GeSn3S5Se3 (Pm)

GeSn3S5Se3 was built from TiSn3S5Se3 (Pm; itself made from SnS2 by substitution) by replacing Ti by Ge.

VASP relaxed the cell in PBE+D3(BJ), with PBE PAW potentials (S, Ge_d, Se, Sn_d), a 500 eV cutoff, Gaussian smearing of 0.02 eV. That geometry also served for the hybrid r2SCANh (VASP) and r2SCAN (VASP). A copy was also relaxed with the machine-learned potential MACE-MPA-0+D3(BJ).

Computing times, on virtual CPUs of a shared server
Method | k-points | One run
PBE+D3(BJ) (VASP) | 4×7×2 | 5.9 min on 1 CPU
r2SCAN (VASP) | 4×7×2 | 5.9 min on 1 CPU
r2SCANh (VASP) | 2×4×1 | 5.4 min on 4 CPUs
MACE-MPA-0+D3(BJ) | n/a | under 1 s on 1 CPU
One run is the wall time to compute the 12-atom cell from scratch, at fixed geometry with those k-points, plus any analysis of its bands, orbitals and charges, which differs between methods.

The formation energy's elemental references include the S8 molecule.

The crystal is monoclinic (Pm). Its primitive cell in extended XYZ format, in Å:
12
Lattice="6.3553 0 0.0126 0 3.6768 0 0.0197 0 11.6828" pbc="T T T"
S 1.069 1.838 1.496
S 5.393 1.838 4.423
S 0.999 1.838 7.183
S 5.32 1.838 10.249
S 2.017 0 4.375
Ge 0.031 0 5.802
Se 4.217 0 1.681
Se 4.348 0 7.378
Se 2.133 0 10.045
Sn 6.354 0 0.048
Sn 3.174 1.838 0.016
Sn 3.176 1.838 5.795

Ge has 5 S at 2.45 to 2.51 and 1 Se at 2.57 Å.

At 0 K, MACE-MPA-0+D3(BJ) finds no imaginary vibration in a supercell of 48 atoms.

Property | Method and value
Band gap (eV) | PBE+D3(BJ) gives 0.46, r2SCANh gives 1.23, r2SCAN gives 0.71
Formation energy (eV/atom) | PBE+D3(BJ) gives −0.393, MACE-MPA-0+D3(BJ) gives −0.424
Volume per atom (Å³) | PBE+D3(BJ) gives 22.75, MACE-MPA-0+D3(BJ) gives 22.74
Bulk modulus (GPa) | MACE-MPA-0+D3(BJ) gives 35
Harmonic-mean hole mass (m_e) | PBE+D3(BJ) gives 0.64

In PBE+D3(BJ) the gap is indirect; the valence edge is mainly Se p.